CsNa3S2 (C2/m)

CsNa3S2 was built from CsAg3S2 (C2/m) by replacing Ag by Na.

The DFT code relaxed the cell in PBEsol, with the DFT code's soft PAW datasets, plane waves to 420 eV, Gaussian smearing of 0.02 eV. That geometry also served for the hybrid HSE06. A copy was also relaxed with r2SCAN.

The formation energy's elemental references include the S8 molecule.

data_CsNa3S2
_symmetry_space_group_name_H-M 'C2/m'
_symmetry_Int_Tables_number 12
_cell_length_a 16.501
_cell_length_b 4.507
_cell_length_c 10.309
_cell_angle_alpha 90
_cell_angle_beta 117.37
_cell_angle_gamma 90
loop_
_atom_site_label
_atom_site_fract_x
_atom_site_fract_y
_atom_site_fract_z
S1 0.175 0 0.6121
S2 0.4957 0 0.1972
Na1 0.0105 0 0.35
Na2 0.3664 0 0.2853
Na3 0.3311 0 0.5663
Cs1 0.123 0 0.0943

Property | Method and value
Band gap (eV) | PBEsol gives 1.95, HSE06 gives 2.93, r2SCAN gives 2.43
Formation energy (eV/atom) | PBEsol gives −1.029, r2SCAN gives −1.224
Volume per atom (Å³) | PBEsol gives 28.37, r2SCAN gives 29.04
Mean static permittivity | PBEsol gives 9.5
Bulk modulus (GPa) | PBEsol gives 18
Harmonic-mean electron mass (m_e) | PBEsol gives 0.302, r2SCAN gives 0.357
Mean electronic permittivity | PBEsol gives 3.70
Shear modulus (GPa) | PBEsol gives 8
Highest TO phonon at Γ (cm⁻¹) | PBEsol gives 261

In PBEsol the gap is nearly direct; the valence edge is mainly S p; the conduction edge is mainly Na s and S s. The machine-learned potential PET-OMat-S has no result, as its relaxation didn't settle in 90 steps.

At 0 K, PBEsol finds no imaginary vibration at the zone centre.

Computing times, on virtual CPUs of a shared Intel Xeon (Granite Rapids) server
Method | k-points | One run
PBEsol | 6×6×3 | 2.5 min on 1 CPU
r2SCAN | 6×6×3 | 77 s on 1 CPU
HSE06 | 4×4×2 | 12 min on 2 CPUs
One run is the wall time to compute the 12-atom cell from scratch, at fixed geometry with those k-points, plus any analysis of its bands, orbitals and charges, which differs between methods.